Crystal record: K2Ni3O4 (C2/c)

The starting structure is that of K2Zn3O4 (C2/c), with Zn replaced by Ni.

Method
VASP relaxed the atoms and the lattice in PBE+U, with PBE PAW potentials (O, K_sv, Ni_pv), a 520 eV cutoff, Gaussian smearing of 0.05 eV, U = 6.2 eV on Ni d and 4×4×4 k-points along the computed cell's own vectors. r2SCAN was run once at that geometry, with no U, from the same starting spins. The spins are collinear and spin–orbit coupling is left out, so no moment has an orbital part. An atom's moment is the part within a sphere round it, so the atoms' moments needn't add up to the cell's. In a test, such moments on V to Ni lay typically 0.2 to 0.4 μB from measured ordered moments. In a test, a search of spin orders like the one below ended with antiparallel spins for three in four known antiferromagnets, and with parallel ones for seven in eight ferromagnets.

Computing times, on virtual CPUs of a shared Intel Xeon server
Method | k-points | Work | Runs | Total CPU time
PBE+U (VASP) | 4×4×4 | 1 cell of 18 atoms, relaxed | 11 | 27 h
r2SCAN (VASP) | 4×4×4 | 1 cell of 18 atoms, fixed geometry | 1 | 1.7 h
A total includes any relaxation, mostly from another method's geometry, and further runs for band edges, spin states, other properties or references, whose cells and meshes can differ.

The PBE+U formation energy is against the pure elements, each relaxed by the same method but with no U on Ni. It includes the fitted corrections of Wang et al. (2021) that the Materials Project uses: −0.687 eV for each O and −2.541 eV for each Ni. In a test on known compounds, such values lay typically 0.05 eV per atom from measured enthalpies, and over 0.18 in one case of ten. It doesn't show whether the crystal is stable against other compounds.

Results
Property | Method and value
Net spin moment of the 18-atom cell | PBE+U gives 0.00 μB, r2SCAN gives 0.00 μB
Formation energy | PBE+U gives −1.202 eV/atom
Volume | PBE+U gives 14.68 Å³ per atom

In PBE+U the state given has antiparallel spins that cancel, and a gap at the computed k-points. Its spins started with sizes of 3 μB on Ni. The crystal was first relaxed from a start with parallel spins, and two other patterns of signs were then tried at that geometry. The lower lay 18 meV per atom of Ni below the first state, so it was relaxed in its turn and is the one given. The first had parallel spins, with a net moment of 12.00 μB for this cell. An order that wasn't tried may lie lower. The relaxation kept the symmetry of the atoms and their starting spins. Any distortions of under 0.02 Å were then averaged out.

Structure
The crystal is monoclinic (C2/c). Its 18-atom cell in extended XYZ format, in Å:
18
Lattice="7.2586 -3.2023 0.0632 7.2586 3.2023 0.0632 -1.1984 0 5.6738" pbc="T T T"
O 8.007 -1.159 0.292
O 5.911 -1.159 2.672
O 5.312 1.159 5.509
O 7.408 1.159 3.129
O 2.955 -0.824 4.071
O 9.765 -0.824 4.567
O 10.364 0.824 1.73
O 3.554 0.824 1.234
K 1.105 0.742 2.765
K 12.813 0.742 0.198
K 12.214 -0.742 3.035
K 0.505 -0.742 5.602
Ni 6.36 -0.152 4.319
Ni 6.959 0.152 1.482
Ni 3.388 0.718 5.185
Ni 9.331 0.718 3.452
Ni 9.93 -0.718 0.615
Ni 3.988 -0.718 2.348

Spin moments in μB, in the same order of atoms:
PBE+U: −0.02 −0.02 0.02 0.02 0.04 0.04 −0.04 −0.04 0.00 0.00 0.00 0.00 1.76 −1.76 1.76 1.76 −1.76 −1.76
r2SCAN: −0.05 −0.05 0.05 0.05 0.08 0.08 −0.08 −0.08 0.00 0.00 0.00 0.00 1.60 −1.60 1.57 1.57 −1.57 −1.57